InGa3N2As2 (Amm2)

InGa3N2As2 was derived from InGa3P2As2 (Amm2; itself made from GaAs by substitution) by replacing P by N.

How was it computed?
The geometry is from LDA (VASP, 520 eV cutoff) under symmetry constraints. Values from the machine-learned potential PET-OMat-S follow a separate relaxation.

Computing times, on virtual CPUs of a shared server
Method | k-points | One run
LDA (VASP) | 10×6×6 | 2.5 min on 2 CPUs
PET-OMat-S | n/a | under 1 s on 1 CPU
One run is the wall time to compute the 8-atom cell from scratch, at fixed geometry with those k-points, plus any analysis of its bands, orbitals and charges, which differs between methods.

The density of states is a broadened average over interpolated bands, and can be 20% or more from the value at the Fermi level itself.

Where are the atoms?
The crystal is orthorhombic (Amm2). Its primitive cell in JSON:
{"lattice_angstrom": [[3.6976, 0.0, 0.0], [0.0, 3.5354, 5.231], [0.0, -3.5354, 5.231]], "species": ["N", "N", "Ga", "Ga", "Ga", "As", "As", "In"], "fractional": [[0.5, 0.3646, 0.3646], [0.5, 0.8758, 0.8758], [0.0, 0.9694, 0.9694], [0.5, 0.5258, 0.0243], [0.5, 0.0243, 0.5258], [0.0, 0.8963, 0.3719], [0.0, 0.3719, 0.8963], [0.0, 0.472, 0.472]]}

What does the calculation predict?
Formation energy (eV/atom): LDA gives −0.145, PET-OMat-S gives −0.046
Volume per atom (Å³): LDA gives 17.10, PET-OMat-S gives 18.37
Bulk modulus (GPa): PET-OMat-S gives 84
Density of states at E_F (states/eV per atom): LDA gives 0.18

It has no band gap in LDA.

What is known of its stability?
At 0 K, PET-OMat-S finds no imaginary vibration in a supercell of 64 atoms.